Relaxed structures: Cd2SeS

Biaxial strain was applied to Cd2SeS in the (001) plane. Positive strain is tensile. The atoms and the rest of the lattice relaxed, so that the only stress is the imposed one.

Cd2SeS (P-4m2), -0.75% biaxial strain in the (001) plane, relaxed in PBE (GPAW):
{"group": "P-4m2", "cell": {"a": 4.245, "c": 6.113}, "sites": [["Cd", "2g", 0, 0.5, 0.2382], ["S", "1b", 0.5, 0.5, 0], ["Se", "1d", 0, 0, 0.5]]}

Cd2SeS (P-4m2), +0.75% biaxial strain in the (001) plane, relaxed in PBE (GPAW):
{"group": "P-4m2", "cell": {"a": 4.309, "c": 5.986}, "sites": [["Cd", "2g", 0, 0.5, 0.2379], ["S", "1b", 0.5, 0.5, 0], ["Se", "1d", 0, 0, 0.5]]}

Cd2SeS (P-4m2), +1.5% biaxial strain in the (001) plane, relaxed in PBE (GPAW):
{"group": "P-4m2", "cell": {"a": 4.341, "c": 5.922}, "sites": [["Cd", "2g", 0, 0.5, 0.2377], ["S", "1b", 0.5, 0.5, 0], ["Se", "1d", 0, 0, 0.5]]}

Cd2SeS (P-4m2), +1.5% biaxial strain in the (001) plane, other dimensions held, relaxed in PBE (GPAW):
{"group": "P-4m2", "cell": {"a": 4.341, "c": 6.051}, "sites": [["Cd", "2g", 0, 0.5, 0.2381], ["S", "1b", 0.5, 0.5, 0], ["Se", "1d", 0, 0, 0.5]]}
